Relaxed structures: AuZn

One point defect at a time was put into AuZn: Zn vacancy; Au vacancy; B interstitial. The perfect cell has 32 atoms. Its lattice was held, and the atoms relaxed.

A neutral Zn vacancy in AuZn (Pm-3m), 32-atom cell, relaxed in PBE (Quantum ESPRESSO):
{"group": "Fm-3m", "cell": {"a": 12.726}, "sites": [["Au", "32f", 0.1227, 0.1227, 0.1227], ["Au", "32f", 0.1249, 0.1249, 0.3751], ["Zn", "4b", 0, 0, 0.5], ["Zn", "8c", 0.25, 0.25, 0.25], ["Zn", "24d", 0, 0.25, 0.25], ["Zn", "24e", 0, 0, 0.2475]]}

A neutral Au vacancy in AuZn (Pm-3m), 32-atom cell, relaxed in PBE (Quantum ESPRESSO):
{"group": "Fm-3m", "cell": {"a": 12.726}, "sites": [["Au", "4b", 0, 0, 0.5], ["Au", "8c", 0.25, 0.25, 0.25], ["Au", "24d", 0, 0.25, 0.25], ["Au", "24e", 0, 0, 0.2458], ["Zn", "32f", 0.1212, 0.1212, 0.1212], ["Zn", "32f", 0.1247, 0.1247, 0.3753]]}

A neutral B interstitial in AuZn (Pm-3m), 32-atom cell, relaxed in PBE (Quantum ESPRESSO):
{"group": "Fmm2", "cell": {"a": 12.726, "b": 12.726, "c": 12.726}, "sites": [["Au", "8d", 0.1212, 0, 0.3806], ["Au", "8d", 0.1218, 0, 0.6232], ["Au", "8d", 0.1248, 0, 0.1262], ["Au", "8d", 0.125, 0, 0.8771], ["Au", "16e", 0.132, 0.2453, 0.3697], ["Au", "16e", 0.1322, 0.245, 0.6343], ["B", "4a", 0, 0, 0.0013], ["Zn", "8c", 0, 0.126, 0.7525], ["Zn", "8c", 0, 0.1263, 0.2512], ["Zn", "8c", 0, 0.1295, 0.5021], ["Zn", "8c", 0, 0.1615, 0.0023], ["Zn", "16e", 0.2494, 0.1266, 0.0018], ["Zn", "16e", 0.2498, 0.1143, 0.252]]}
